Computed properties of HfSi3CGe3 (R3m)

HfSi3CGe3 was built from SnSi3CGe3 (R3m; itself made from SiGe by substitution) by replacing Sn by Pb, then replacing Pb by Hf.

We optimised the atoms and lattice with plane-wave r2SCAN in our DFT code, keeping the symmetry. For comparison we relaxed it with the hybrid HSE06 (our DFT code), PBEsol (our DFT code) and the machine-learned potential PET-OMat-S.

Computing times, on virtual CPUs of a shared AMD EPYC server
Method | k-points | One run
r2SCAN (our DFT code) | 10×10×10 | 3 min on 1 CPU
PBEsol (our DFT code) | 10×10×10 | 2.4 min on 1 CPU
MS2 (VASP) | 10×10×10 | not given
MS-PBEl (VASP) | 10×10×10 | not given
HSE12 (our DFT code) | 8×8×8 | 2.5 min on 8 CPUs
HSE06 (our DFT code) | 8×8×8 | 1.8 min on 12 CPUs
PET-OMat-S | n/a | under 1 s on 1 CPU
One run is the wall time to compute the 8-atom cell from scratch, at fixed geometry with those k-points, plus any analysis of its bands, orbitals and charges, which differs between methods.

The formation energy's elemental references include diamond-cubic C. The density of states is a broadened average over interpolated bands, and can be 20% or more from the value at the Fermi level itself.

The crystal is trigonal (R3m). Its primitive cell in extended XYZ format, in Å:
8
Lattice="1.9124 3.3123 0 -1.9124 3.3123 0 0 -2.2082 12.4187" pbc="T T T"
C 0 4.416 5.335
Si 0 0 0.111
Si 0 4.416 3.441
Si 0 0 9.297
Ge 0 0 2.506
Ge 0 2.208 8.443
Ge 0 0 11.696
Hf 0 2.208 5.742

Property | Method and value
Band gap (eV) | r2SCAN gives 0.09, HSE06 gives 0.38, PBEsol gives 0.00
Formation energy (eV/atom) | r2SCAN gives −0.015, HSE06 gives 0.022, PBEsol gives 0.043, PET-OMat-S gives 0.032
Volume per atom (Å³) | r2SCAN gives 19.67, HSE06 gives 19.74, PBEsol gives 19.49, PET-OMat-S gives 20.06
Bulk modulus (GPa) | PBEsol gives 97, PET-OMat-S gives 90
Density of states at E_F (states/eV per atom) | PBEsol gives 0.15
Shear modulus (GPa) | PBEsol gives 40, PET-OMat-S gives 41
Debye temperature from elasticity (K) | PBEsol gives 341, PET-OMat-S gives 347

At 0 K, r2SCAN finds no imaginary vibration at the zone centre.